Computed properties of NiAg2CuO4 (P2/m)

The starting structure is a calculated one, made by putting other elements into a structure from the Materials Project or the Crystallography Open Database and relaxing it with the learned potential PET-OMat.

VASP relaxed the cell in r2SCAN, with PBE PAW potentials (O, Ni, Cu, Ag), a 520 eV cutoff, Gaussian smearing of 0.1 eV. A copy was also relaxed with PBEsol (VASP) and the machine-learned potential CHGNet 0.3.0.

Computing times, on virtual CPUs of a shared Intel Xeon server
Method | k-points | One run
r2SCAN (VASP) | 8×14×7 | not given
r2SCAN (GPAW) | 8×14×7 | 50 min on 8 CPUs
PBEsol (VASP) | 8×14×7 | not given
MS0 (VASP) | 8×14×7 | not given
HSE06 (VASP) | 5×8×4 | not given
CHGNet 0.3.0 | n/a | under 1 s on 1 CPU
PBEsol+DMFT (w2dynamics) | 12×8×6 | not given
One run is the wall time to compute the 8-atom cell from scratch, at fixed geometry with those k-points, plus any analysis of its bands, orbitals and charges, which differs between methods. DMFT's k-points and times are for primitive cells, which can have fewer atoms, and one run covers its bands and all the iterations of its loop.

r2SCAN tends to overstate a metal's moments. r2SCAN often misses the gap of magnetic compounds like this one. The density of states is a broadened average over interpolated bands, and can be 20% or more from the value at the Fermi level itself. The spins were started parallel, and another order may lie lower. The k-mesh alone can make changes of about 3% in the density of states, so its trend here is hardly resolved.

{"space_group": "P2/m (No. 10)", "abc_angstrom": [5.06, 2.962, 6.41], "angles": [90, 106.79, 90], "sites": [["O", "2m", 0.1238, 0, 0.34], ["O", "2n", 0.6001, 0.5, 0.3364], ["Ni", "1g", 0.5, 0, 0.5], ["Cu", "1f", 0, 0.5, 0.5], ["Ag", "1a", 0, 0, 0], ["Ag", "1e", 0.5, 0.5, 0]]}

Formation energy (eV/atom): r2SCAN gives −0.679
Spin moment per atom (μB): r2SCAN gives 0.33, PBEsol gives 0.09
Volume per atom (Å³): r2SCAN gives 11.50, CHGNet 0.3.0 gives 12.31
Density of states at E_F (states/eV per atom): r2SCAN gives 0.28, PBEsol gives 0.55

It has no band gap in r2SCAN, and the states at the Fermi level are mainly O p, Ni d and Cu d. In GPAW, r2SCAN converged to another spin state. Local-orbital PBEsol in the program SIESTA disagrees on the density of states at E_F, giving 0.74 states/eV per atom. Dynamical mean-field theory (PBEsol+DMFT in w2dynamics; U = 9.4 eV and J = 0.98 eV on Cu d; U = 8.9 eV and J = 0.93 eV on Ni d; a static U of 8 eV on O p) describes the paramagnet at 600 K. Such results depend on U and J, and some true Mott insulators stay metals. The paramagnet is a metal whose quasiparticles are damped, so its mass enhancement is rough. It has a mass enhancement of 1.9 and unscreened d moments of up to 1.8 μB.

At 0 K, CHGNet 0.3.0 finds almost no stiffness against one strain.